Relaxed structures: Hf2AlGe4

The amount of Zn in Hf2AlGe4 was varied, by putting it in place of one Al atom in cells of 56 and 28 atoms. In each cell the atoms and the lattice relaxed.

Hf2AlGe4 (P-4m2), relaxed in HISS:
{"group": "P-4m2", "cell": {"a": 3.732, "c": 9.274}, "sites": [["Al", "1a", 0, 0, 0], ["Ge", "1c", 0.5, 0.5, 0.5], ["Ge", "1d", 0, 0, 0.5], ["Ge", "2g", 0, 0.5, 0.8208], ["Hf", "2g", 0, 0.5, 0.267]]}

Zn substituting for Al in Hf2AlGe4 (P-4m2), 12.5% Zn, relaxed in r2SCAN:
{"group": "I-42m", "cell": {"a": 10.591, "c": 18.557}, "sites": [["Al", "2b", 0, 0, 0.5], ["Al", "4c", 0, 0.5, 0], ["Al", "8i", 0.2484, 0.2484, 0.5], ["Ge", "4d", 0, 0.5, 0.25], ["Ge", "4e", 0, 0, 0.2491], ["Ge", "8i", 0.1246, 0.1246, 0.4099], ["Ge", "8i", 0.1248, 0.1248, 0.913], ["Ge", "8i", 0.2498, 0.2498, 0.25], ["Ge", "16j", 0.0002, 0.2499, 0.2495], ["Ge", "16j", 0.1248, 0.3749, 0.0896], ["Hf", "8i", 0.1243, 0.1243, 0.1327], ["Hf", "8i", 0.125, 0.125, 0.634], ["Hf", "16j", 0.1253, 0.3747, 0.3664], ["Zn", "2a", 0, 0, 0]]}

Zn substituting for Al in Hf2AlGe4 (P-4m2), 12.5% Zn, relaxed in PBEsol:
{"group": "I-42m", "cell": {"a": 10.56, "c": 18.296}, "sites": [["Al", "2b", 0, 0, 0.5], ["Al", "4c", 0, 0.5, 0], ["Al", "8i", 0.2474, 0.2474, 0.5001], ["Ge", "4d", 0, 0.5, 0.25], ["Ge", "4e", 0, 0, 0.2488], ["Ge", "8i", 0.1245, 0.1245, 0.4072], ["Ge", "8i", 0.1247, 0.1247, 0.9118], ["Ge", "8i", 0.2499, 0.2499, 0.25], ["Ge", "16j", 0.0003, 0.2498, 0.2494], ["Ge", "16j", 0.1248, 0.375, 0.092], ["Hf", "8i", 0.1244, 0.1244, 0.1321], ["Hf", "8i", 0.125, 0.125, 0.6339], ["Hf", "16j", 0.1253, 0.3746, 0.8668], ["Zn", "2a", 0, 0, 0]]}

Zn substituting for Al in Hf2AlGe4 (P-4m2), 25% Zn, relaxed in r2SCAN:
{"group": "I-4m2", "cell": {"a": 7.488, "c": 18.511}, "sites": [["Al", "2b", 0, 0, 0.5], ["Al", "4f", 0, 0.5, 0.5001], ["Ge", "2c", 0, 0.5, 0.25], ["Ge", "2d", 0, 0.5, 0.75], ["Ge", "4e", 0, 0, 0.2498], ["Ge", "8h", 0.2497, 0.2503, 0.25], ["Ge", "8i", 0, 0.2485, 0.912], ["Ge", "8i", 0, 0.2499, 0.4101], ["Hf", "8i", 0, 0.2489, 0.133], ["Hf", "8i", 0, 0.2511, 0.6334], ["Zn", "2a", 0, 0, 0]]}

Zn substituting for Al in Hf2AlGe4 (P-4m2), 25% Zn, relaxed in PBEsol:
{"group": "I-4m2", "cell": {"a": 7.465, "c": 18.259}, "sites": [["Al", "2b", 0, 0, 0.5], ["Al", "4f", 0, 0.5, 0.0002], ["Ge", "2c", 0, 0.5, 0.25], ["Ge", "2d", 0, 0.5, 0.75], ["Ge", "4e", 0, 0, 0.2498], ["Ge", "8h", 0.2497, 0.2503, 0.25], ["Ge", "8i", 0, 0.2481, 0.9104], ["Ge", "8i", 0, 0.2497, 0.4077], ["Hf", "8i", 0, 0.2489, 0.1327], ["Hf", "8i", 0, 0.2513, 0.633], ["Zn", "2a", 0, 0, 0]]}

Zn substituting for Al in Hf2AlGe4 (P-4m2), 25% Zn, relaxed in HSE06:
{"group": "I-4m2", "cell": {"a": 7.5, "c": 18.498}, "sites": [["Al", "2b", 0, 0, 0.5], ["Al", "4f", 0, 0.5, 0.5002], ["Ge", "2c", 0, 0.5, 0.25], ["Ge", "2d", 0, 0.5, 0.75], ["Ge", "4e", 0, 0, 0.2499], ["Ge", "8h", 0.2497, 0.2503, 0.25], ["Ge", "8i", 0, 0.249, 0.9107], ["Ge", "8i", 0, 0.25, 0.4096], ["Hf", "8i", 0, 0.2491, 0.1329], ["Hf", "8i", 0, 0.2509, 0.6333], ["Zn", "2a", 0, 0, 0]]}

Zn substituting for Al in Hf2AlGe4 (P-4m2), 25% Zn, relaxed in HISS:
{"group": "I-4m2", "cell": {"a": 7.463, "c": 18.483}, "sites": [["Al", "2b", 0, 0, 0.5], ["Al", "4f", 0, 0.5, 0.5003], ["Ge", "2c", 0, 0.5, 0.25], ["Ge", "2d", 0, 0.5, 0.75], ["Ge", "4e", 0, 0, 0.2499], ["Ge", "8h", 0.2497, 0.2503, 0.25], ["Ge", "8i", 0, 0.249, 0.9113], ["Ge", "8i", 0, 0.2501, 0.4103], ["Hf", "8i", 0, 0.2489, 0.133], ["Hf", "8i", 0, 0.2509, 0.6334], ["Zn", "2a", 0, 0, 0]]}
